Relaxed structures: Pt2SSe2Te

The amount of P in Pt2SSe2Te was varied, by putting it in place of one Se atom (next to 2 Pt and 1 Te) in cells of 48, 24 and 12 atoms. In each cell the atoms and the lattice relaxed.

Pt2SSe2Te (P21), relaxed in rVV10 (our DFT code):
{"group": "P2_1", "cell": {"a": 5.798, "b": 8.54, "c": 5.997, "beta": 90.9}, "sites": [["Pt", "2a", 0.1808, 0.508, 0.0754], ["Pt", "2a", 0.3065, 0.0011, 0.4183], ["S", "2a", 0.0668, 0.5771, 0.7057], ["Se", "2a", 0.2024, 0.1028, 0.7947], ["Se", "2a", 0.2954, 0.4264, 0.458], ["Te", "2a", 0.418, 0.8847, 0.0324]]}

Pt2SSe2Te (P21), relaxed in LDA (GPAW):
{"group": "P2_1", "cell": {"a": 5.612, "b": 8.221, "c": 5.822, "beta": 90.57}, "sites": [["Pt", "2a", 0.1496, 0.509, 0.0994], ["Pt", "2a", 0.3387, 0.0026, 0.3916], ["S", "2a", 0.0336, 0.5793, 0.7335], ["Se", "2a", 0.2356, 0.1022, 0.7698], ["Se", "2a", 0.2639, 0.4294, 0.482], ["Te", "2a", 0.4515, 0.8775, 0.0095]]}

P substituting for Se (next to 2 Pt and 1 Te) in Pt2SSe2Te (P21), 6.25% P, spin-polarized, relaxed in r2SCAN+rVV10 (our DFT code):
48
Lattice="11.3852 -0.509 -0.0732 -5.2359 -8.4668 -6.1906 -6.0802 8.5323 -5.4767" pbc="T T T"
S -0.327 0.289 -9.989
S -6.02 0.516 -9.955
Pt 1.765 -0.387 -9.205
Pt -3.92 -0.16 -9.212
Se 1.515 3.188 -8.89
Se -4.169 3.528 -8.871
Pt -1.466 -4.466 -8.542
Pt -7.152 -4.187 -8.5
Se -1.683 -0.837 -8.491
Se -7.386 -0.611 -8.444
Pt -1.883 4.046 -8.18
Pt -7.587 4.257 -8.145
S 0.679 -3.884 -7.858
S -4.994 -3.665 -7.801
S 0.275 4.557 -7.49
S -5.445 4.834 -7.449
P 1.13 0.263 -7.105
Se -4.493 0.784 -7.03
Te 3.537 -5.542 -6.262
Pt 4.692 -0.402 -6.308
Pt -0.972 -0.075 -6.292
Te -2.127 -5.321 -6.221
Te 3.087 2.838 -5.931
Te -2.57 3.193 -5.867
Pt 1.301 -4.382 -5.659
Pt -4.385 -4.218 -5.609
Te 2.356 -1.255 -5.607
Te -3.334 -1.008 -5.578
Pt 0.874 4.026 -5.302
Pt -4.824 4.316 -5.261
Te 1.947 7.243 -5.258
Te -3.763 7.492 -5.218
Se 4.869 -3.759 -4.947
Se -0.867 -3.484 -4.904
Se 4.384 4.685 -4.619
Se -1.258 5.002 -4.56
S 5.334 0.229 -4.152
S -0.329 0.539 -4.129
Pt 7.442 -0.443 -3.416
Pt 1.745 -0.187 -3.373
Se 7.181 3.235 -3.063
Se 1.486 3.454 -3.024
Se 3.976 -0.915 -2.654
Se -1.697 -0.621 -2.637
Se 6.859 0.496 -1.232
Se 1.182 0.761 -1.193
Pt 10.354 -0.418 -0.475
Pt 4.654 -0.189 -0.435

P substituting for Se (next to 2 Pt and 1 Te) in Pt2SSe2Te (P21), 6.25% P, spin-polarized, relaxed in rVV10 (our DFT code):
48
Lattice="11.6271 -0.5259 -0.0884 -5.3267 -8.4522 -6.3613 -6.218 8.4644 -5.5276" pbc="T T T"
S -0.355 0.252 -10.145
S -6.175 0.46 -10.104
Pt 1.764 -0.454 -9.333
Pt -4.036 -0.232 -9.345
Se 1.583 3.093 -9.095
Se -4.208 3.451 -9.065
Pt -1.438 -4.459 -8.785
Pt -7.247 -4.181 -8.733
Se -1.741 -0.904 -8.612
Se -7.586 -0.696 -8.556
Pt -1.879 4.004 -8.359
Pt -7.713 4.179 -8.311
S 0.746 -3.859 -8.101
S -5.046 -3.642 -8.034
S 0.322 4.521 -7.663
S -5.535 4.78 -7.607
P 1.146 0.284 -7.202
Se -4.632 0.744 -7.129
Te 3.66 -5.566 -6.464
Te -2.117 -5.332 -6.417
Pt 4.759 -0.488 -6.39
Pt -1.004 -0.101 -6.378
Te 3.157 2.7 -6.078
Te -2.585 3.124 -5.999
Pt 1.388 -4.341 -5.846
Pt -4.418 -4.185 -5.792
Te 2.352 -1.31 -5.686
Te -3.415 -1.055 -5.638
Pt 0.932 3.986 -5.43
Pt -4.888 4.277 -5.379
Te 1.955 7.14 -5.264
Te -3.902 7.401 -5.21
Se 5.025 -3.746 -5.131
Se -0.84 -3.464 -5.059
Se 4.5 4.624 -4.758
Se -1.25 4.976 -4.676
S 5.415 0.183 -4.199
S -0.358 0.534 -4.174
Pt 7.563 -0.495 -3.448
Pt 1.742 -0.233 -3.396
Se 7.369 3.173 -3.145
Se 1.56 3.407 -3.102
Se 4.014 -0.985 -2.657
Se -1.765 -0.657 -2.64
Se 6.956 0.478 -1.227
Se 1.172 0.769 -1.184
Pt 10.54 -0.431 -0.448
Pt 4.709 -0.221 -0.397

P substituting for Se (next to 2 Pt and 1 Te) in Pt2SSe2Te (P21), 12.5% P, spin-polarized, relaxed in r2SCAN+rVV10 (our DFT code):
24
Lattice="-5.6673 0.0539 -5.8304 5.7172 -0.6911 -5.891 0.6044 -8.4348 -0.4972" pbc="T T T"
S 0.294 -8.315 -10.456
Pt 2.388 -8.986 -9.661
Se 1.971 -5.42 -9.304
Pt -1.407 -4.498 -8.622
Se -1.677 -0.96 -8.442
S 0.758 -3.991 -7.948
P 1.776 -8.274 -7.569
Se -3.846 -7.685 -7.511
Pt 5.328 -9.047 -6.77
Pt -0.337 -8.607 -6.76
Te 3.503 -5.806 -6.366
Te -2.078 -5.304 -6.283
Pt 1.359 -4.48 -5.743
Pt -4.334 -4.171 -5.696
Te 2.365 -1.391 -5.57
Te -3.329 -1.022 -5.525
Se 4.893 -3.978 -5.08
Se -0.772 -3.483 -4.993
S 0.305 -7.972 -4.61
Pt 2.366 -8.726 -3.841
Se 1.967 -5.051 -3.458
Pt -1.444 -4.229 -2.754
Se -1.702 -0.626 -2.597
S 0.715 -3.71 -2.057

P substituting for Se (next to 2 Pt and 1 Te) in Pt2SSe2Te (P21), 12.5% P, spin-polarized, relaxed in rVV10 (our DFT code):
24
Lattice="-5.783 0.0219 -5.9417 5.8449 -0.66 -6.0177 0.5722 -8.4206 -0.5094" pbc="T T T"
S 0.229 -8.293 -10.65
Pt 2.359 -8.981 -9.834
Se 2.038 -5.426 -9.519
Pt -1.413 -4.48 -8.813
Se -1.741 -0.997 -8.592
S 0.79 -3.956 -8.131
P 1.736 -8.238 -7.709
Se -4.01 -7.691 -7.642
Pt 5.366 -9.016 -6.892
Pt -0.412 -8.599 -6.881
Te 3.604 -5.808 -6.515
Te -2.104 -5.33 -6.436
Pt 1.411 -4.447 -5.882
Pt -4.405 -4.163 -5.827
Te 2.386 -1.395 -5.675
Te -3.416 -1.07 -5.609
Se 5.007 -3.917 -5.211
Se -0.783 -3.472 -5.109
S 0.237 -7.941 -4.688
Se 2.035 -5.045 -3.553
Pt 1.761 -0.293 -3.395
Pt -1.46 -4.231 -2.823
Se -1.769 -0.663 -2.629
S 0.734 -3.673 -2.121

P substituting for Se (next to 2 Pt and 1 Te) in Pt2SSe2Te (P21), 25% P, relaxed in r2SCAN+rVV10 (our DFT code):
12
Lattice="-5.8023 0.0671 0.0453 0.0707 0.2242 -5.8885 0.2029 -7.6228 0.29" pbc="T T T"
Pt -1.005 -7.228 -5.577
Te -3.62 -0.476 -5.222
Se -0.651 -2.809 -4.996
Se -3.623 -4.322 -3.483
S -0.43 -6.815 -3.331
Pt -1.34 -3.692 -2.817
Pt -4.096 -7.303 -2.525
Se -2.022 -0.448 -2.232
S -4.984 -3.157 -2.018
Te -2.017 -4.681 -0.557
P -4.783 -6.704 -0.388
Pt -4.398 -3.976 0.116

P substituting for Se (next to 2 Pt and 1 Te) in Pt2SSe2Te (P21), 25% P, relaxed in rVV10 (our DFT code):
12
Lattice="-5.9167 0.0665 0.0538 0.0795 0.2047 -6.0072 0.2043 -7.727 0.2664" pbc="T T T"
Pt -1.012 -7.391 -5.721
Te -3.684 -0.545 -5.319
Se -0.669 -2.841 -5.113
Se -3.69 -4.385 -3.565
S -0.44 -6.924 -3.433
Pt -1.359 -3.736 -2.88
Pt -4.19 -7.441 -2.599
Se -2.066 -0.5 -2.276
S -5.078 -3.167 -2.072
Te -2.06 -4.747 -0.574
P -4.88 -6.846 -0.424
Pt -4.464 -3.94 0.118

P substituting for Se (next to 2 Pt and 1 Te) in Pt2SSe2Te (P21), 25% P, relaxed in LDA (GPAW):
12
Lattice="-5.7859 -0.0255 0.0414 0.0681 0.0265 -5.8425 0.085 -7.1026 0.0503" pbc="T T T"
Pt -1.144 -6.922 -5.75
Se -0.664 -2.646 -5.117
Te -3.603 -0.747 -5.112
Se -3.649 -4.28 -3.593
S -0.579 -6.439 -3.521
Pt -1.37 -3.574 -2.963
Pt -4.222 -6.908 -2.733
S -5.032 -3.041 -2.182
Se -2.059 -0.58 -2.164
P -4.884 -6.275 -0.594
Te -2.035 -4.427 -0.649
Pt -4.471 -3.872 -0.076
